Relaxed structures: MgHg2

Films of MgHg2 with (001) faces were cut to different thicknesses. Each has the bulk's composition, and bare surfaces. Indices refer to the conventional cell of the ordered crystal (C2/m). The in-plane lattice was held at the bulk's, and all atoms relaxed.

MgHg2 (C2/m), relaxed in PBEsol:
{"group": "C2/m", "cell": {"a": 11.371, "b": 3.301, "c": 7.049, "beta": 107.17}, "sites": [["Hg", "4i", 0.146, 0.5, 0.0474], ["Hg", "4i", 0.1708, 0.5, 0.6107], ["Mg", "4i", 0.0219, 0, 0.2781]]}

The (001) surface of MgHg2 (C2/m), 6.8 Å film, relaxed in PBEsol:
6
Lattice="3.302 0 0 -1.651 5.6867 0 0 0 18.2896" pbc="T T F"
Hg 0 4.891 6.566
Mg 0 1.695 7.143
Hg 1.651 3.514 8.868
Hg 1.651 0.501 9.422
Mg 0 2.321 11.147
Hg 1.651 4.811 11.723

The (001) surface of MgHg2 (C2/m), 13.5 Å film, relaxed in PBEsol:
12
Lattice="3.302 0 0 -1.651 5.6867 0 0 0 25.0419" pbc="T T F"
Hg 0 5.291 6.449
Mg 0 1.641 7.619
Hg 1.651 3.775 8.572
Hg 1.651 0.386 9.831
Mg 0 2.66 10.791
Hg 1.651 4.641 12.135
Hg 1.651 1.382 12.907
Mg 0 3.362 14.251
Hg 1.651 5.636 15.211
Hg 1.651 2.247 16.47
Mg 0 4.382 17.423
Hg 0 0.732 18.593

The (001) surface of MgHg2 (C2/m), 20.3 Å film, relaxed in PBEsol:
18
Lattice="3.302 0 0 -1.651 5.6867 0 0 0 31.7941" pbc="T T F"
Hg 0 5.021 6.471
Mg 0 1.391 7.62
Hg 1.651 3.528 8.58
Hg 1.651 0.178 9.861
Mg 0 2.511 10.811
Hg 1.651 4.536 12.173
Hg 1.651 1.33 12.949
Mg 0 3.355 14.337
Hg 0 0.004 15.236
Hg 1.651 2.34 16.558
Mg 0 4.676 17.457
Hg 0 1.013 18.845
Hg 1.651 3.494 19.621
Mg 0 5.519 20.983
Hg 0 2.166 21.934
Hg 1.651 4.502 23.215
Mg 1.651 0.953 24.174
Hg 0 3.009 25.324
